Relaxed structures: Hf3ZrCN3

In Hf3ZrCN3, one C atom in 4 was replaced by B or Se. All runs used one cell of 32 atoms, in which the atoms and the lattice relaxed.

Hf3ZrCN3 (R3m), relaxed in PBEsol (Quantum ESPRESSO):
{"group": "R3m", "cell": {"a": 3.213, "c": 31.442}, "sites": [["C", "3a", 0, 0, 0.9997], ["Hf", "3a", 0, 0, 0.3746], ["Hf", "3a", 0, 0, 0.6254], ["Hf", "3a", 0, 0, 0.8744], ["N", "3a", 0, 0, 0.2488], ["N", "3a", 0, 0, 0.5017], ["N", "3a", 0, 0, 0.7498], ["Zr", "3a", 0, 0, 0.1257]]}

B substituting for C in Hf3ZrCN3 (R3m), 1 in 4, relaxed in PBEsol (Quantum ESPRESSO):
{"group": "R3m", "cell": {"a": 6.441, "c": 31.515}, "sites": [["B", "3a", 0, 0, 0.9996], ["C", "9b", 0, 0.5, 0.9997], ["Hf", "3a", 0, 0, 0.3744], ["Hf", "3a", 0, 0, 0.6256], ["Hf", "3a", 0, 0, 0.8744], ["Hf", "9b", 0.0024, 0.5012, 0.3751], ["Hf", "9b", 0.1669, 0.3338, 0.2076], ["Hf", "9b", 0.1678, 0.3357, 0.9582], ["N", "3a", 0, 0, 0.2482], ["N", "3a", 0, 0, 0.5016], ["N", "3a", 0, 0, 0.7504], ["N", "9b", 0, 0.5, 0.5017], ["N", "9b", 0.0016, 0.5008, 0.2484], ["N", "9b", 0.1674, 0.3348, 0.0835], ["Zr", "3a", 0, 0, 0.1256], ["Zr", "9b", 0.0003, 0.5001, 0.1258]]}

Se substituting for C in Hf3ZrCN3 (R3m), 1 in 4, relaxed in PBEsol (Quantum ESPRESSO):
{"group": "R3m", "cell": {"a": 6.508, "c": 31.697}, "sites": [["C", "9b", 0.0006, 0.5003, 0.0001], ["Hf", "3a", 0, 0, 0.1259], ["Hf", "3a", 0, 0, 0.3742], ["Hf", "3a", 0, 0, 0.6257], ["Hf", "9b", 0.0281, 0.5141, 0.3789], ["Hf", "9b", 0.1671, 0.3342, 0.4592], ["Hf", "9b", 0.1795, 0.3589, 0.9543], ["N", "3a", 0, 0, 0.2468], ["N", "3a", 0, 0, 0.4984], ["N", "3a", 0, 0, 0.7548], ["N", "9b", 0.0005, 0.5003, 0.2495], ["N", "9b", 0.1669, 0.3339, 0.0854], ["N", "9b", 0.1671, 0.3341, 0.8317], ["Se", "3a", 0, 0, 0.0004], ["Zr", "3a", 0, 0, 0.8741], ["Zr", "9b", 0.0012, 0.5006, 0.8741]]}
